Relaxed structures: Pb4S2SeTe

Films of Pb4S2SeTe with (11-20) faces were cut to different thicknesses. Each has the bulk's composition, and bare surfaces. The in-plane lattice was held at the bulk's, and all atoms relaxed.

The (11-20) surface of Pb4S2SeTe (R3m), 4.4 Å film, relaxed in PBE:
16
Lattice="14.5457 -0.0004 0 -1.3193 7.4727 0 0 0 15.1904" pbc="T T F"
Te 9.864 5.555 6.338
Pb 4.609 4.643 6.567
Pb 0.746 6.727 6.616
Pb 8.485 2.562 6.689
Se -0.551 3.828 6.66
Pb 12.636 1.059 6.77
S 5.851 7.338 6.935
S 3.333 1.914 6.956
S 2.673 5.65 8.234
S 6.511 3.601 8.256
Pb 11.976 4.795 8.42
Se 0.109 0.091 8.531
Pb 7.825 6.299 8.502
Pb 5.269 0.906 8.623
Pb 1.405 2.991 8.575
Te 10.524 1.819 8.852

The (11-20) surface of Pb4S2SeTe (R3m), 6.6 Å film, relaxed in PBE:
24
Lattice="14.5457 -0.0004 0 -1.3193 7.4727 0 0 0 17.3809" pbc="T T F"
Te 9.785 5.413 6.325
Pb 12.86 1.184 6.548
Pb 8.426 2.915 6.631
Se 13.888 3.637 6.604
S 3.259 1.654 6.711
Pb 4.665 4.904 6.697
Pb 0.905 6.812 6.655
S 5.776 7.184 6.713
Pb 5.284 0.948 8.69
Te 10.563 1.765 8.69
Pb 1.445 2.856 8.69
S 6.462 3.705 8.69
Pb 11.939 4.687 8.69
S 2.655 5.626 8.69
Pb 7.766 6.423 8.69
Se -1.227 7.461 8.69
S 3.259 1.654 10.67
Pb 8.426 2.915 10.75
Pb 4.665 4.904 10.684
Pb 0.905 6.812 10.726
S 5.776 7.184 10.668
Pb 12.86 1.184 10.832
Se 13.888 3.637 10.777
Te 9.785 5.413 11.056

The (11-20) surface of Pb4S2SeTe (R3m), 8.8 Å film, relaxed in PBE:
32
Lattice="14.5457 -0.0004 0 -1.3193 7.4727 0 0 0 19.5713" pbc="T T F"
Te 9.818 5.514 6.159
Pb 12.763 1.089 6.514
Pb 8.39 2.684 6.518
Se -0.521 3.735 6.479
Pb 4.618 4.767 6.578
Pb 0.842 6.774 6.596
S 3.339 1.826 6.822
S 5.77 7.338 6.75
S 6.502 3.626 8.282
Pb 11.975 4.751 8.254
S 2.653 5.606 8.333
Pb 7.83 6.371 8.346
Se 0.059 0.035 8.448
Te 10.548 1.788 8.526
Pb 1.398 2.929 8.482
Pb 5.282 0.946 8.566
Pb 4.622 4.682 11.005
Te 9.889 5.525 11.045
Se -0.601 3.772 11.123
Pb 0.738 6.666 11.089
S 3.312 1.87 11.238
Pb 8.489 2.634 11.225
Pb 12.635 1.014 11.317
S 5.843 7.362 11.289
S 2.679 5.562 12.749
S 6.429 3.602 12.821
Pb 5.278 1.031 12.993
Pb 1.502 3.037 12.975
Pb 12.104 4.825 13.057
Pb 7.731 6.42 13.053
Se -1.181 7.471 13.093
Te 10.477 1.777 13.412

The (11-20) surface of Pb4S2SeTe (R3m), 11.0 Å film, relaxed in PBE:
40
Lattice="14.5457 -0.0004 0 -1.3193 7.4727 0 0 0 21.7617" pbc="T T F"
Te 9.773 5.471 6.23
Pb 12.85 1.151 6.518
Se -0.539 3.642 6.534
Pb 8.364 2.883 6.586
Pb 4.627 4.871 6.745
Pb 0.958 6.798 6.71
S 5.707 7.276 6.747
S 3.323 1.729 6.826
Pb 11.975 4.705 8.415
Pb 7.755 6.436 8.516
Te 10.529 1.792 8.554
Pb 1.436 2.863 8.649
S 6.478 3.689 8.568
Se -1.229 7.466 8.564
Pb 5.29 0.955 8.703
S 2.672 5.606 8.666
Pb 12.771 1.107 10.881
S 3.191 1.644 10.881
Pb 8.476 2.88 10.881
Se 13.814 3.671 10.881
Pb 4.674 4.825 10.881
Te 9.878 5.476 10.881
Pb 0.805 6.693 10.881
S 5.865 7.164 10.881
Pb 5.29 0.955 13.059
Pb 1.436 2.863 13.113
S 2.672 5.606 13.095
Te 10.529 1.792 13.207
S 6.478 3.689 13.193
Pb 7.755 6.436 13.245
Se -1.229 7.466 13.197
Pb 11.975 4.705 13.347
S 3.323 1.729 14.936
Pb 4.627 4.871 15.017
S 5.707 7.276 15.015
Pb 0.958 6.798 15.052
Pb 12.85 1.151 15.244
Pb 8.364 2.883 15.176
Se -0.539 3.642 15.228
Te 9.773 5.471 15.532
